Relaxed structures: NiIn2SnO6

Biaxial strain was applied to NiIn2SnO6 in the (0001) plane. Positive strain is tensile. Indices refer to the conventional cell of the ordered crystal (P-6m2). The atoms and the rest of the lattice relaxed, so that the only stress is the imposed one.

NiIn2SnO6 (P-6m2), +1.2% biaxial strain in the (0001) plane, relaxed in PBEsol (VASP):
{"group": "P-6m2", "cell": {"a": 3.546, "c": 11.473}, "sites": [["In", "2i", "2/3", "1/3", 0.2788], ["Ni", "1b", 0, 0, 0.5], ["O", "1e", "2/3", "1/3", 0], ["O", "1f", "2/3", "1/3", 0.5], ["O", "2g", 0, 0, 0.34], ["O", "2h", "1/3", "2/3", 0.178], ["Sn", "1c", "1/3", "2/3", 0]]}

NiIn2SnO6 (P-6m2), +2.4% biaxial strain in the (0001) plane, relaxed in PBEsol (VASP):
{"group": "P-6m2", "cell": {"a": 3.588, "c": 11.347}, "sites": [["In", "2i", "2/3", "1/3", 0.2802], ["Ni", "1b", 0, 0, 0.5], ["O", "1e", "2/3", "1/3", 0], ["O", "1f", "2/3", "1/3", 0.5], ["O", "2g", 0, 0, 0.3386], ["O", "2h", "1/3", "2/3", 0.1789], ["Sn", "1c", "1/3", "2/3", 0]]}

NiIn2SnO6 (P-6m2), +3.6% biaxial strain in the (0001) plane, relaxed in PBEsol (VASP):
{"group": "P-6m2", "cell": {"a": 3.63, "c": 11.226}, "sites": [["In", "2i", "2/3", "1/3", 0.2813], ["Ni", "1b", 0, 0, 0.5], ["O", "1e", "2/3", "1/3", 0], ["O", "1f", "2/3", "1/3", 0.5], ["O", "2g", 0, 0, 0.3371], ["O", "2h", "1/3", "2/3", 0.1798], ["Sn", "1c", "1/3", "2/3", 0]]}

NiIn2SnO6 (P-6m2), +3.6% biaxial strain in the (0001) plane, other dimensions held, relaxed in PBEsol (VASP):
{"group": "P-6m2", "cell": {"a": 3.63, "c": 11.602}, "sites": [["In", "2i", "2/3", "1/3", 0.2806], ["Ni", "1b", 0, 0, 0.5], ["O", "1e", "2/3", "1/3", 0], ["O", "1f", "2/3", "1/3", 0.5], ["O", "2g", 0, 0, 0.3403], ["O", "2h", "1/3", "2/3", 0.1777], ["Sn", "1c", "1/3", "2/3", 0]]}
